Relaxed structures: BaBi2ZrO6

Hydrostatic pressure was applied to BaBi2ZrO6. The atoms and the lattice relaxed at each pressure.

BaBi2ZrO6 (R-3), relaxed in LDA (VASP):
{"group": "R-3", "cell": {"a": 6.293, "c": 14.542}, "sites": [["Ba", "3a", 0, 0, 0], ["Bi", "6c", 0, 0, 0.2914], ["O", "18f", 0.0025, 0.2545, 0.5939], ["Zr", "3b", 0, 0, 0.5]]}

BaBi2ZrO6 (R-3), relaxed in WC (SIESTA):
{"group": "R-3", "cell": {"a": 6.36, "c": 14.847}, "sites": [["Ba", "3a", 0, 0, 0], ["Bi", "6c", 0, 0, 0.2919], ["O", "18f", 0.0032, 0.2563, 0.592], ["Zr", "3b", 0, 0, 0.5]]}

BaBi2ZrO6 (R-3), at 1.5 GPa, relaxed in r2SCAN (our DFT code):
{"group": "R-3", "cell": {"a": 6.388, "c": 14.575}, "sites": [["Ba", "3a", 0, 0, 0], ["Bi", "6c", 0, 0, 0.2932], ["O", "18f", 0.0049, 0.2517, 0.5951], ["Zr", "3b", 0, 0, 0.5]]}

BaBi2ZrO6 (R-3), at 1.5 GPa, relaxed in PBEsol (our DFT code):
{"group": "R-3", "cell": {"a": 6.32, "c": 14.585}, "sites": [["Ba", "3a", 0, 0, 0], ["Bi", "6c", 0, 0, 0.2924], ["O", "18f", 0.0034, 0.2548, 0.5938], ["Zr", "3b", 0, 0, 0.5]]}

BaBi2ZrO6 (R-3), at 1.5 GPa, relaxed in LDA (VASP):
{"group": "R-3", "cell": {"a": 6.265, "c": 14.398}, "sites": [["Ba", "3a", 0, 0, 0], ["Bi", "6c", 0, 0, 0.2895], ["O", "18f", 0.0023, 0.2555, 0.594], ["Zr", "3b", 0, 0, 0.5]]}

BaBi2ZrO6 (R-3), at 1.5 GPa, relaxed in WC (SIESTA):
{"group": "R-3", "cell": {"a": 6.331, "c": 14.694}, "sites": [["Ba", "3a", 0, 0, 0], ["Bi", "6c", 0, 0, 0.2899], ["O", "18f", 0.0033, 0.2574, 0.5921], ["Zr", "3b", 0, 0, 0.5]]}

BaBi2ZrO6 (R-3), at 3 GPa, relaxed in r2SCAN (our DFT code):
{"group": "R-3", "cell": {"a": 6.352, "c": 14.439}, "sites": [["Ba", "3a", 0, 0, 0], ["Bi", "6c", 0, 0, 0.2912], ["O", "18f", 0.0039, 0.2527, 0.5951], ["Zr", "3b", 0, 0, 0.5]]}

BaBi2ZrO6 (R-3), at 3 GPa, relaxed in PBEsol (our DFT code):
{"group": "R-3", "cell": {"a": 6.29, "c": 14.441}, "sites": [["Ba", "3a", 0, 0, 0], ["Bi", "6c", 0, 0, 0.2903], ["O", "18f", 0.003, 0.2558, 0.5938], ["Zr", "3b", 0, 0, 0.5]]}

BaBi2ZrO6 (R-3), at 3 GPa, relaxed in LDA (VASP):
{"group": "R-3", "cell": {"a": 6.242, "c": 14.258}, "sites": [["Ba", "3a", 0, 0, 0], ["Bi", "6c", 0, 0, 0.2877], ["O", "18f", 0.0023, 0.2564, 0.5942], ["Zr", "3b", 0, 0, 0.5]]}

BaBi2ZrO6 (R-3), at 3 GPa, relaxed in WC (SIESTA):
{"group": "R-3", "cell": {"a": 6.306, "c": 14.545}, "sites": [["Ba", "3a", 0, 0, 0], ["Bi", "6c", 0, 0, 0.288], ["O", "18f", 0.0034, 0.2584, 0.5922], ["Zr", "3b", 0, 0, 0.5]]}

BaBi2ZrO6 (R-3), at 4.5 GPa, relaxed in r2SCAN (our DFT code):
{"group": "R-3", "cell": {"a": 6.322, "c": 14.311}, "sites": [["Ba", "3a", 0, 0, 0], ["Bi", "6c", 0, 0, 0.2893], ["O", "18f", 0.0032, 0.2536, 0.5952], ["Zr", "3b", 0, 0, 0.5]]}

BaBi2ZrO6 (R-3), at 4.5 GPa, relaxed in PBEsol (our DFT code):
{"group": "R-3", "cell": {"a": 6.265, "c": 14.304}, "sites": [["Ba", "3a", 0, 0, 0], ["Bi", "6c", 0, 0, 0.2885], ["O", "18f", 0.0027, 0.2567, 0.5939], ["Zr", "3b", 0, 0, 0.5]]}

BaBi2ZrO6 (R-3), at 4.5 GPa, relaxed in LDA (VASP):
{"group": "R-3", "cell": {"a": 6.221, "c": 14.124}, "sites": [["Ba", "3a", 0, 0, 0], ["Bi", "6c", 0, 0, 0.286], ["O", "18f", 0.0022, 0.2572, 0.5943], ["Zr", "3b", 0, 0, 0.5]]}

BaBi2ZrO6 (R-3), at 4.5 GPa, relaxed in WC (SIESTA):
{"group": "R-3", "cell": {"a": 6.284, "c": 14.401}, "sites": [["Ba", "3a", 0, 0, 0], ["Bi", "6c", 0, 0, 0.2861], ["O", "18f", 0.0036, 0.2593, 0.5923], ["Zr", "3b", 0, 0, 0.5]]}
